Relaxed structures: Si18C17As

A second As atom was put on C sites at different distances from the first, in As-doped SiC. All runs used one cell of 36 atoms, in which the atoms and the lattice relaxed.

Si18C17As (R3m), relaxed in r2SCAN (VASP):
{"group": "R3m", "cell": {"a": 9.37, "c": 15.311}, "sites": [["As", "3a", 0, 0, 0.1804], ["C", "3a", 0, 0, 0.5141], ["C", "3a", 0, 0, 0.8473], ["C", "9b", 0.2197, 0.4394, 0.0178], ["C", "9b", 0.2201, 0.4403, 0.677], ["C", "9b", 0.2221, 0.4441, 0.3474], ["C", "18c", 0.0002, 0.337, 0.1806], ["Si", "3a", 0, 0, 0.0348], ["Si", "3a", 0, 0, 0.3888], ["Si", "3a", 0, 0, 0.7215], ["Si", "9b", 0.2051, 0.4101, 0.8962], ["Si", "9b", 0.221, 0.442, 0.5532], ["Si", "9b", 0.2218, 0.1109, 0.5557], ["Si", "18c", 0.0007, 0.3354, 0.3895]]}

Si18C17As (R3m), relaxed in PBE (GPAW):
{"group": "R3m", "cell": {"a": 9.436, "c": 15.413}, "sites": [["As", "3a", 0, 0, 0.1804], ["C", "3a", 0, 0, 0.514], ["C", "3a", 0, 0, 0.8474], ["C", "9b", 0.2197, 0.4395, 0.018], ["C", "9b", 0.22, 0.4401, 0.677], ["C", "9b", 0.2221, 0.4441, 0.3475], ["C", "18c", 0.0003, 0.3371, 0.1806], ["Si", "3a", 0, 0, 0.0343], ["Si", "3a", 0, 0, 0.3886], ["Si", "3a", 0, 0, 0.7214], ["Si", "9b", 0.2047, 0.4095, 0.8964], ["Si", "9b", 0.221, 0.442, 0.5531], ["Si", "9b", 0.2218, 0.1109, 0.5557], ["Si", "18c", 0.0007, 0.3355, 0.3895]]}

Si9C8As (Cm), close pair, relaxed in r2SCAN (VASP):
{"group": "Cm", "cell": {"a": 11.782, "b": 9.448, "c": 7.551, "beta": 105.82}, "sites": [["As", "4b", 0.1483, 0.3206, 0.178], ["C", "2a", 0.0981, 0, 0.5686], ["C", "2a", 0.163, 0, 0.1869], ["C", "2a", 0.2677, 0.5, 0.8933], ["C", "2a", 0.3253, 0.5, 0.5291], ["C", "2a", 0.4227, 0, 0.2402], ["C", "2a", 0.4824, 0, 0.8389], ["C", "4b", 0.0977, 0.3345, 0.5767], ["C", "4b", 0.2683, 0.1642, 0.8976], ["C", "4b", 0.3218, 0.1653, 0.5187], ["C", "4b", 0.4289, 0.3355, 0.2409], ["C", "4b", 0.4865, 0.3291, 0.8356], ["Si", "2a", 0.0262, 0.5, 0.0936], ["Si", "2a", 0.1114, 0.5, 0.7265], ["Si", "2a", 0.2231, 0, 0.4439], ["Si", "2a", 0.2757, 0, 0.0559], ["Si", "2a", 0.3989, 0.5, 0.7893], ["Si", "2a", 0.4423, 0.5, 0.3935], ["Si", "4b", 0.0317, 0.1212, 0.0911], ["Si", "4b", 0.1126, 0.1664, 0.7227], ["Si", "4b", 0.2323, 0.3353, 0.4816], ["Si", "4b", 0.2932, 0.334, 0.0381], ["Si", "4b", 0.3912, 0.1649, 0.773], ["Si", "4b", 0.4443, 0.168, 0.3912]]}

Si9C8As (Cm), close pair, relaxed in PBE (GPAW):
{"group": "Cm", "cell": {"a": 11.856, "b": 9.516, "c": 7.606, "beta": 105.75}, "sites": [["As", "4b", 0.1483, 0.3203, 0.1778], ["C", "2a", 0.098, 0, 0.5689], ["C", "2a", 0.1628, 0, 0.1874], ["C", "2a", 0.2681, 0.5, 0.8927], ["C", "2a", 0.3253, 0.5, 0.5282], ["C", "2a", 0.4224, 0, 0.2406], ["C", "2a", 0.4824, 0, 0.8386], ["C", "4b", 0.0975, 0.3344, 0.577], ["C", "4b", 0.2683, 0.1641, 0.8977], ["C", "4b", 0.3218, 0.1652, 0.5187], ["C", "4b", 0.4291, 0.3355, 0.2412], ["C", "4b", 0.4862, 0.3295, 0.8358], ["Si", "2a", 0.0257, 0.5, 0.0933], ["Si", "2a", 0.1114, 0.5, 0.7266], ["Si", "2a", 0.2232, 0, 0.4443], ["Si", "2a", 0.2756, 0, 0.0559], ["Si", "2a", 0.3982, 0.5, 0.7868], ["Si", "2a", 0.4425, 0.5, 0.3933], ["Si", "4b", 0.0316, 0.1215, 0.0915], ["Si", "4b", 0.1128, 0.1664, 0.723], ["Si", "4b", 0.2323, 0.3352, 0.4821], ["Si", "4b", 0.2939, 0.3342, 0.0375], ["Si", "4b", 0.3911, 0.1649, 0.773], ["Si", "4b", 0.4445, 0.1679, 0.3913]]}

Si9C8As (Cm), middle pair, relaxed in r2SCAN (VASP):
{"group": "Cm", "cell": {"a": 11.709, "b": 9.487, "c": 7.548, "beta": 105.48}, "sites": [["As", "2a", 0.0677, 0.5, 0.0943], ["As", "2a", 0.1815, 0, 0.8204], ["C", "2a", 0.0122, 0.5, 0.4939], ["C", "2a", 0.237, 0, 0.4219], ["C", "2a", 0.352, 0.5, 0.1551], ["C", "2a", 0.3971, 0.5, 0.7642], ["C", "4b", 0.0126, 0.1683, 0.4807], ["C", "4b", 0.0663, 0.1658, 0.1031], ["C", "4b", 0.1827, 0.3341, 0.8138], ["C", "4b", 0.2384, 0.3319, 0.4353], ["C", "4b", 0.344, 0.172, 0.1582], ["C", "4b", 0.4059, 0.1735, 0.7588], ["Si", "2a", 0.0356, 0, 0.9625], ["Si", "2a", 0.1017, 0, 0.5162], ["Si", "2a", 0.2445, 0.5, 0.3045], ["Si", "2a", 0.2749, 0.5, 0.8899], ["Si", "2a", 0.388, 0, 0.6168], ["Si", "2a", 0.4244, 0, 0.2424], ["Si", "4b", 0.0565, 0.3038, 0.9199], ["Si", "4b", 0.1116, 0.3334, 0.5535], ["Si", "4b", 0.2194, 0.1702, 0.277], ["Si", "4b", 0.2956, 0.1935, 0.899], ["Si", "4b", 0.3906, 0.3363, 0.6104], ["Si", "4b", 0.4431, 0.3307, 0.2242]]}

Si9C8As (Cm), middle pair, relaxed in PBE (GPAW):
{"group": "Cm", "cell": {"a": 11.784, "b": 9.552, "c": 7.599, "beta": 105.44}, "sites": [["As", "2a", 0.0679, 0.5, 0.0941], ["As", "2a", 0.1815, 0, 0.8203], ["C", "2a", 0.0123, 0.5, 0.4942], ["C", "2a", 0.2374, 0, 0.4216], ["C", "2a", 0.3522, 0.5, 0.1549], ["C", "2a", 0.3969, 0.5, 0.7643], ["C", "4b", 0.0126, 0.1684, 0.4808], ["C", "4b", 0.0663, 0.1658, 0.1034], ["C", "4b", 0.1828, 0.3341, 0.8134], ["C", "4b", 0.2384, 0.3317, 0.4354], ["C", "4b", 0.3439, 0.172, 0.1581], ["C", "4b", 0.4061, 0.1735, 0.7585], ["Si", "2a", 0.0348, 0, 0.9632], ["Si", "2a", 0.1016, 0, 0.5153], ["Si", "2a", 0.2452, 0.5, 0.3054], ["Si", "2a", 0.2746, 0.5, 0.8902], ["Si", "2a", 0.3878, 0, 0.617], ["Si", "2a", 0.4239, 0, 0.2429], ["Si", "4b", 0.0566, 0.3031, 0.9195], ["Si", "4b", 0.1115, 0.3334, 0.5534], ["Si", "4b", 0.2193, 0.1703, 0.277], ["Si", "4b", 0.2961, 0.194, 0.8993], ["Si", "4b", 0.3905, 0.3366, 0.6102], ["Si", "4b", 0.443, 0.3307, 0.2244]]}

Si9C8As (R3m), far pair, relaxed in r2SCAN (VASP):
{"group": "R3m", "cell": {"a": 9.509, "c": 15.489}, "sites": [["As", "3a", 0, 0, 0.1776], ["As", "3a", 0, 0, 0.8507], ["C", "3a", 0, 0, 0.5137], ["C", "9b", 0.2164, 0.4328, 0.6808], ["C", "9b", 0.2193, 0.4386, 0.0172], ["C", "9b", 0.2203, 0.4406, 0.3447], ["C", "18c", 0.0047, 0.3369, 0.1806], ["Si", "3a", 0, 0, 0.0301], ["Si", "3a", 0, 0, 0.388], ["Si", "3a", 0, 0, 0.7037], ["Si", "9b", 0.202, 0.4041, 0.5612], ["Si", "9b", 0.2053, 0.4106, 0.8953], ["Si", "9b", 0.2218, 0.4436, 0.221], ["Si", "18c", 0.0021, 0.3351, 0.3904]]}

Si9C8As (R3m), far pair, relaxed in PBE (GPAW):
{"group": "R3m", "cell": {"a": 9.575, "c": 15.592}, "sites": [["As", "3a", 0, 0, 0.1779], ["As", "3a", 0, 0, 0.8506], ["C", "3a", 0, 0, 0.5137], ["C", "9b", 0.2165, 0.433, 0.681], ["C", "9b", 0.2193, 0.4386, 0.0174], ["C", "9b", 0.2202, 0.4404, 0.3446], ["C", "18c", 0.0048, 0.3368, 0.1805], ["Si", "3a", 0, 0, 0.0298], ["Si", "3a", 0, 0, 0.3878], ["Si", "3a", 0, 0, 0.703], ["Si", "9b", 0.2017, 0.4033, 0.5613], ["Si", "9b", 0.2049, 0.4098, 0.8956], ["Si", "9b", 0.2218, 0.4437, 0.2209], ["Si", "18c", 0.0021, 0.3351, 0.3904]]}
